Relaxed structures: NaMoF6

Films of NaMoF6 with (001) faces were cut to different thicknesses. Each has the bulk's composition, and bare surfaces. The in-plane lattice was held at the bulk's, and all atoms relaxed.

The (001) surface of NaMoF6 (Fm-3m), 8.3 Å film, spin-polarized, relaxed in r2SCAN (VASP):
16
Lattice="5.8512 0 0 0 5.8512 0 0 0 20.9483" pbc="T T F"
F 2.926 2.926 6.427
F 1.572 1.572 8.296
F 4.279 1.572 8.296
Mo 2.926 2.926 8.253
F 1.572 4.279 8.296
F 4.279 4.279 8.296
Na 0 0 8.55
F 2.926 2.926 10.129
F 0 0 10.819
Na 2.926 2.926 12.398
Mo 0 0 12.696
F 1.354 1.354 12.652
F 4.497 1.354 12.652
F 1.354 4.497 12.652
F 4.497 4.497 12.652
F 0 0 14.522

The (001) surface of NaMoF6 (Fm-3m), 8.3 Å film, spin-polarized, relaxed in PBEsol (GPAW):
16
Lattice="5.9012 0 0 0 5.9012 0 0 0 20.9483" pbc="T T F"
F 2.951 2.951 6.375
F 1.607 1.607 8.242
F 4.294 1.607 8.242
Mo 2.951 2.951 8.203
F 1.607 4.294 8.242
F 4.294 4.294 8.242
Na 0 0 8.568
F 2.951 2.951 10.09
F 0 0 10.858
Na 2.951 2.951 12.381
Mo 0 0 12.745
F 1.343 1.343 12.706
F 4.558 1.343 12.706
F 1.343 4.558 12.706
F 4.558 4.558 12.706
F 0 0 14.573

The (001) surface of NaMoF6 (Fm-3m), 12.5 Å film, spin-polarized, relaxed in r2SCAN (VASP):
24
Lattice="5.8512 0 0 0 5.8512 0 0 0 25.1207" pbc="T T F"
F 2.926 2.926 6.483
F 1.574 1.574 8.331
F 4.277 1.574 8.331
Mo 2.926 2.926 8.314
F 1.574 4.277 8.331
F 4.277 4.277 8.331
Na 0 0 8.472
F 2.926 2.926 10.188
F 0 0 10.654
Mo 0 0 12.56
F 1.335 1.335 12.56
F 4.516 1.335 12.56
Na 2.926 2.926 12.56
F 1.335 4.516 12.56
F 4.516 4.516 12.56
F 0 0 14.467
F 2.926 2.926 14.933
Na 0 0 16.648
F 1.574 1.574 16.79
F 4.277 1.574 16.79
Mo 2.926 2.926 16.807
F 1.574 4.277 16.79
F 4.277 4.277 16.79
F 2.926 2.926 18.638

The (001) surface of NaMoF6 (Fm-3m), 12.5 Å film, spin-polarized, relaxed in PBEsol (GPAW):
24
Lattice="5.9012 0 0 0 5.9012 0 0 0 25.1207" pbc="T T F"
F 2.951 2.951 6.385
F 1.608 1.608 8.228
F 4.293 1.608 8.228
Mo 2.951 2.951 8.216
F 1.608 4.293 8.228
F 4.293 4.293 8.228
Na 0 0 8.434
F 2.951 2.951 10.089
F 0 0 10.672
Mo 0 0 12.56
F 1.335 1.335 12.56
F 4.567 1.335 12.56
Na 2.951 2.951 12.56
F 1.335 4.567 12.56
F 4.567 4.567 12.56
F 0 0 14.449
F 2.951 2.951 15.031
Na 0 0 16.686
F 1.608 1.608 16.893
F 4.293 1.608 16.893
Mo 2.951 2.951 16.905
F 1.608 4.293 16.893
F 4.293 4.293 16.893
F 2.951 2.951 18.736
